Relaxed structures: Cd3ZnS2Se2

The amount of Cl in Cd3ZnS2Se2 was varied, by putting it in place of one S atom (next to 4 Cd) in cells of 32 and 16 atoms. In each cell the atoms and the lattice relaxed.

Cd3ZnS2Se2 (R3m), relaxed in PBEsol (VASP):
{"group": "R3m", "cell": {"a": 4.128, "c": 40.661}, "sites": [["Cd", "3a", 0, 0, 0.0017], ["Cd", "3a", 0, 0, 0.2523], ["Cd", "3a", 0, 0, 0.4956], ["S", "3a", 0, 0, 0.3141], ["S", "3a", 0, 0, 0.8083], ["Se", "3a", 0, 0, 0.0665], ["Se", "3a", 0, 0, 0.5602], ["Zn", "3a", 0, 0, 0.7514]]}

Cl substituting for S (next to 4 Cd) in Cd3ZnS2Se2 (R3m), 12.5% Cl, relaxed in PBEsol (VASP):
{"group": "R3m", "cell": {"a": 8.311, "c": 40.908}, "sites": [["Cd", "3a", 0, 0, 0.5051], ["Cd", "3a", 0, 0, 0.7544], ["Cd", "3a", 0, 0, 0.9971], ["Cd", "9b", 0.0215, 0.5108, 0.9966], ["Cd", "9b", 0.1671, 0.3343, 0.8381], ["Cd", "9b", 0.1689, 0.3378, 0.0812], ["Cl", "3a", 0, 0, 0.687], ["S", "3a", 0, 0, 0.1917], ["S", "9b", 0.0034, 0.5017, 0.6862], ["S", "9b", 0.1669, 0.3338, 0.5248], ["Se", "3a", 0, 0, 0.4405], ["Se", "3a", 0, 0, 0.9329], ["Se", "9b", 0.1674, 0.3348, 0.2661], ["Se", "9b", 0.1702, 0.3404, 0.7733], ["Zn", "3a", 0, 0, 0.2483], ["Zn", "9b", 0.1675, 0.335, 0.5814]]}

Cl substituting for S (next to 4 Cd) in Cd3ZnS2Se2 (R3m), 25% Cl, spin-polarized, relaxed in PBEsol (VASP):
16
Lattice="-4.1395 0 0 2.0698 -3.5849 0 2.0698 -1.195 27.8329" pbc="T T T"
Cd 2.07 -3.585 0.051
Se 2.07 -3.585 2.701
Zn 0 -2.39 3.421
S 0 -2.39 5.755
Cd -2.07 -1.195 6.557
Se -2.07 -1.195 9.215
Cd 2.07 -3.585 10.195
Cl 2.07 -3.585 12.768
Cd 0 -2.39 14.285
Se 0 -2.39 16.985
Zn -2.07 -1.195 17.735
S -2.07 -1.195 20.051
Cd 2.07 -3.585 20.882
Se 2.07 -3.585 23.514
Cd 0 -2.39 24.535
S 0 -2.39 27.055
